Relaxed structures: NbSiC2

Hydrostatic pressure was applied to NbSiC2. The atoms and the lattice relaxed at each pressure.

NbSiC2 (P63mc), at 5 GPa, relaxed in PBEsol:
{"group": "P6_3mc", "cell": {"a": 3.178, "c": 10.872}, "sites": [["C", "2a", 0, 0, 0.4858], ["C", "2b", "1/3", "2/3", 0.264], ["Nb", "2a", 0, 0, 0.185], ["Si", "2b", "1/3", "2/3", 0.4412]]}

NbSiC2 (P63mc), at 10 GPa, relaxed in PBEsol:
{"group": "P6_3mc", "cell": {"a": 3.157, "c": 10.784}, "sites": [["C", "2a", 0, 0, 0.4854], ["C", "2b", "1/3", "2/3", 0.2644], ["Nb", "2a", 0, 0, 0.1848], ["Si", "2b", "1/3", "2/3", 0.4415]]}

NbSiC2 (P63mc), at 20 GPa, relaxed in PBEsol:
{"group": "P6_3mc", "cell": {"a": 3.118, "c": 10.628}, "sites": [["C", "2a", 0, 0, 0.4846], ["C", "2b", "1/3", "2/3", 0.265], ["Nb", "2a", 0, 0, 0.1843], ["Si", "2b", "1/3", "2/3", 0.442]]}
